Relaxed structures: ZrTi2Se6

Sheets with different numbers of layers were taken from layered ZrTi2Se6, stacked as in the bulk. Each sheet stands free in vacuum, and its atoms and in-plane lattice relaxed.

ZrTi2Se6 (C2/m), relaxed in rVV10:
{"group": "C2/m", "cell": {"a": 16.339, "b": 3.662, "c": 7.636, "beta": 106.15}, "sites": [["Se", "4i", 0.0031, 0.5, 0.2611], ["Se", "4i", 0.1671, 0, 0.5762], ["Se", "4i", 0.1726, 0, 0.0952], ["Ti", "4i", 0.1698, 0.5, 0.3359], ["Zr", "2a", 0, 0, 0]]}

ZrTi2Se6 (C2/m), relaxed in r2SCAN+D3(BJ)-ATM:
{"group": "C2/m", "cell": {"a": 16.321, "b": 3.635, "c": 7.616, "beta": 106.67}, "sites": [["Se", "4i", 0.0048, 0.5, 0.2583], ["Se", "4i", 0.1686, 0, 0.5732], ["Se", "4i", 0.1712, 0, 0.0982], ["Ti", "4i", 0.1697, 0.5, 0.3359], ["Zr", "2a", 0, 0, 0]]}

A sheet of ZrTi2Se6 (C2/m), 1 layer, relaxed in r2SCAN+D3(BJ):
9
Lattice="9.605 -0.0017 0 -0.6879 3.5712 0 0 0 16.2129" pbc="T T F"
Se 0.787 2.003 6.535
Se 4.106 0.791 6.62
Se 6.769 3.156 6.56
Zr 0 0 8.106
Ti 6.134 1.181 8.08
Ti 2.784 2.388 8.133
Se 4.811 2.779 9.593
Se 2.148 0.414 9.653
Se 8.13 1.566 9.678

A sheet of ZrTi2Se6 (C2/m), 1 layer, relaxed in rVV10:
9
Lattice="9.6813 0.0007 0 -0.6925 3.5949 0 0 0 16.2129" pbc="T T F"
Se 0.794 2.017 6.502
Se 6.827 3.179 6.526
Se 4.139 0.797 6.586
Zr 0 0 8.106
Ti 6.18 1.19 8.076
Ti 2.809 2.405 8.137
Se 4.85 2.798 9.627
Se 2.161 0.416 9.687
Se 8.195 1.578 9.711

A sheet of ZrTi2Se6 (C2/m), 1 layer, relaxed in r2SCAN+D3(BJ)-ATM:
9
Lattice="9.6092 -0.0019 0 -0.6883 3.5731 0 0 0 16.2129" pbc="T T F"
Se 0.787 2.004 6.536
Se 4.108 0.791 6.621
Se 6.772 3.157 6.561
Zr 0 0 8.106
Ti 6.136 1.182 8.08
Ti 2.785 2.389 8.133
Se 4.813 2.78 9.592
Se 2.149 0.414 9.652
Se 8.134 1.567 9.676

A sheet of ZrTi2Se6 (C2/m), 2 layers, relaxed in r2SCAN+D3(BJ):
18
Lattice="9.5962 -0.0016 0 -0.6872 3.5678 0 0 0 22.515" pbc="T T F"
Se 0.782 2.001 6.537
Se 4.096 0.789 6.632
Se 6.749 3.15 6.57
Ti 6.12 1.179 8.099
Ti 2.774 2.384 8.145
Zr 8.901 3.565 8.106
Se 4.796 2.774 9.61
Se 2.133 0.411 9.659
Se 8.121 1.564 9.682
Se 6.196 1.193 12.833
Se 2.587 2.348 12.856
Se 8.833 3.552 12.905
Ti 1.946 0.375 14.37
Ti 8.196 1.579 14.416
Zr 4.728 2.761 14.409
Se 0.624 1.97 15.883
Se 6.88 3.175 15.945
Se 3.938 0.759 15.978

A sheet of ZrTi2Se6 (C2/m), 2 layers, relaxed in rVV10:
18
Lattice="9.6791 0.0005 0 -0.6924 3.5945 0 0 0 22.515" pbc="T T F"
Se 0.792 2.017 6.485
Se 6.813 3.176 6.519
Se 4.135 0.796 6.58
Ti 6.176 1.19 8.079
Ti 2.806 2.404 8.132
Zr 8.983 3.594 8.086
Se 4.84 2.796 9.629
Se 2.15 0.414 9.677
Se 8.195 1.579 9.698
Se 6.245 1.203 12.817
Se 2.611 2.367 12.838
Se 8.908 3.58 12.886
Ti 1.956 0.377 14.383
Ti 8.264 1.592 14.436
Zr 4.765 2.782 14.429
Se 0.627 1.985 15.935
Se 3.969 0.765 16.03
Se 6.935 3.2 15.996

A sheet of ZrTi2Se6 (C2/m), 2 layers, relaxed in r2SCAN+D3(BJ)-ATM:
18
Lattice="9.6048 -0.0018 0 -0.6879 3.5713 0 0 0 22.515" pbc="T T F"
Se 0.782 2.003 6.521
Se 4.1 0.79 6.615
Se 6.755 3.153 6.553
Ti 6.125 1.18 8.079
Ti 2.776 2.387 8.127
Zr 8.909 3.568 8.088
Se 2.135 0.411 9.64
Se 4.8 2.777 9.59
Se 8.127 1.565 9.662
Se 6.202 1.195 12.853
Se 2.589 2.351 12.875
Se 8.841 3.555 12.925
Ti 1.948 0.375 14.388
Ti 8.204 1.58 14.436
Zr 4.732 2.764 14.427
Se 0.625 1.972 15.9
Se 3.942 0.759 15.994
Se 6.886 3.178 15.962
